La2FeRhO6 (R-3)

This crystal was built from LaCoO3 (C2/c) by replacing 50% of the Co by Fe in an ordered pattern, then replacing Co by Rh.

We optimised the atoms and lattice with plane-wave r2SCAN in VASP, keeping the symmetry. We then ran the hybrid HSE06 (VASP) on the result. For comparison we relaxed it with PBEsol (VASP).

Computing times, on virtual CPUs of a shared Intel Xeon server
Method | k-points | One run
r2SCAN (VASP) | 8×8×8 | not given
PBEsol (VASP) | 8×8×8 | not given
SCAN (VASP) | 8×8×8 | not given
HSE06 (VASP) | 4×4×4 | not given
HSEsol (VASP) | 3×3×3 | not given
HSE06+BSE (VASP) | 6×6×6 | not given
PBEsol+DMFT (w2dynamics) | 8×8×8 | 13 min on 8 CPUs
One run is the wall time to compute the 10-atom cell from scratch, at fixed geometry with those k-points, plus any analysis of its bands, orbitals and charges, which differs between methods. Semilocal runs correct the energies, forces and stresses of HSEsol (VASP) for a coarse k-mesh, and a single run's time leaves them out. The time of a method with +BSE in its name includes its semilocal bands and screening, but not the run whose gap it borrows. DMFT's k-points and times are for primitive cells, which can have fewer atoms, and one run covers its bands and all the iterations of its loop.

Optical values are for the mean permittivity over polarisations, from direct transitions, broadened by 0.1 eV or more, and lack excitons, local fields and phonons. They have a k-mesh of their own (12×12×12), which can leave them a few per cent off. For HSE06 they come from the transitions of r2SCAN, all moved by the difference between the direct gaps, which can jump by a few tenths of an eV where that gap changes its k-point or its bands. The onset of absorption is not the band gap. In tests on known crystals, it was typically 23% too low in PBEsol and 8% too low in r2SCAN, but 9% too high with the hybrid HSE06. Where d or f shells are partly filled, semilocal DFT can put their empty levels several eV too low, or make an insulator a metal, and the spectrum is then far off. The spins were started parallel, and another order may lie lower.

The crystal is trigonal (R-3). Its primitive cell in fractional coordinates:
a, b, c = 5.495, 5.495, 5.495 Å; α, β, γ = 118.15°, 118.15°, 61.85°
O 0.3239 0.6704 0.7447
O 0.6761 0.3296 0.2553
O 0.1704 0.2553 0.1761
O 0.8296 0.7447 0.8239
O 0.7553 0.8239 0.3296
O 0.2447 0.1761 0.6704
Fe 0 0.5 0.5
Rh 0.5 0 0
La 0.7494 0.2494 0.7506
La 0.2506 0.7506 0.2494

Property | Method and value
Band gap (eV) | r2SCAN gives 0.93, HSE06 gives 2.43, PBEsol gives 0.36
Formation energy (eV/atom) | r2SCAN gives −2.637, PBEsol gives −2.373
Spin moment per atom (μB) | r2SCAN gives 0.50, HSE06 gives 0.50, PBEsol gives 0.50
Volume per atom (Å³) | r2SCAN gives 12.22, PBEsol gives 11.95
Onset of strong absorption (10 per μm), in eV | r2SCAN gives 1.37, HSE06 gives 2.67, PBEsol gives 0.76

In r2SCAN the valence edge is mainly Rh d and O p; the conduction edge is mainly Fe d and Rh d. LDA in the program Quantum ESPRESSO disagrees on the spin moment per atom, giving 0.00 μB. PBEsol in the program GPAW has no result, as it didn't converge within the allowed steps. Dynamical mean-field theory (PBEsol+DMFT in w2dynamics; U = 7.2 eV and J = 0.82 eV on Fe d; U = 4.5 eV and J = 0.67 eV on Rh d; a static U of 8 eV on O p; no 4f states) describes the paramagnet at 600 K. Such results depend on U and J, and a gap is typically 0.6 eV off. The paramagnet is an insulator, whose states are 64% Fe and Rh d just below the gap and 66% just above. It has a gap of about 2.3 eV and unscreened d moments of up to 4.6 μB.

At 0 K, the machine-learned potential SevenNet-l3i5 finds no imaginary vibration in a supercell of 80 atoms.